Relaxed structures: NiGe

A uniaxial stress strained NiGe along [001]. Positive strain is tensile. The atoms and the rest of the lattice relaxed, so that the only stress is the imposed one.

NiGe (Pnma), -0.5% uniaxial strain along [001], relaxed in r2SCAN (VASP):
{"group": "Pnma", "cell": {"a": 5.33, "b": 3.441, "c": 5.779}, "sites": [["Ge", "4c", 0.19, 0.25, 0.4141], ["Ni", "4c", 0.0053, 0.25, 0.8085]]}

NiGe (Pnma), -0.5% uniaxial strain along [001], relaxed in PBEsol (VASP):
{"group": "Pnma", "cell": {"a": 5.328, "b": 3.441, "c": 5.712}, "sites": [["Ge", "4c", 0.1883, 0.25, 0.4112], ["Ni", "4c", 0.0073, 0.25, 0.8116]]}

NiGe (Pnma), -1% uniaxial strain along [001], relaxed in r2SCAN (VASP):
{"group": "Pnma", "cell": {"a": 5.335, "b": 3.448, "c": 5.75}, "sites": [["Ge", "4c", 0.1896, 0.25, 0.4132], ["Ni", "4c", 0.0055, 0.25, 0.809]]}

NiGe (Pnma), -1% uniaxial strain along [001], relaxed in PBEsol (VASP):
{"group": "Pnma", "cell": {"a": 5.331, "b": 3.45, "c": 5.683}, "sites": [["Ge", "4c", 0.188, 0.25, 0.4103], ["Ni", "4c", 0.0076, 0.25, 0.8121]]}

NiGe (Pnma), -1.5% uniaxial strain along [001], relaxed in r2SCAN (VASP):
{"group": "Pnma", "cell": {"a": 5.34, "b": 3.456, "c": 5.721}, "sites": [["Ge", "4c", 0.1894, 0.25, 0.4124], ["Ni", "4c", 0.0058, 0.25, 0.8095]]}

NiGe (Pnma), -1.5% uniaxial strain along [001], relaxed in PBEsol (VASP):
{"group": "Pnma", "cell": {"a": 5.334, "b": 3.46, "c": 5.654}, "sites": [["Ge", "4c", 0.1877, 0.25, 0.4093], ["Ni", "4c", 0.0079, 0.25, 0.8125]]}

NiGe (Pnma), -1.5% uniaxial strain along [001], other dimensions held, relaxed in r2SCAN (VASP):
{"group": "Pnma", "cell": {"a": 5.326, "b": 3.433, "c": 5.721}, "sites": [["Ge", "4c", 0.1891, 0.25, 0.4131], ["Ni", "4c", 0.0061, 0.25, 0.8098]]}

NiGe (Pnma), -1.5% uniaxial strain along [001], other dimensions held, relaxed in PBEsol (VASP):
{"group": "Pnma", "cell": {"a": 5.324, "b": 3.433, "c": 5.654}, "sites": [["Ge", "4c", 0.1873, 0.25, 0.4102], ["Ni", "4c", 0.0081, 0.25, 0.8128]]}
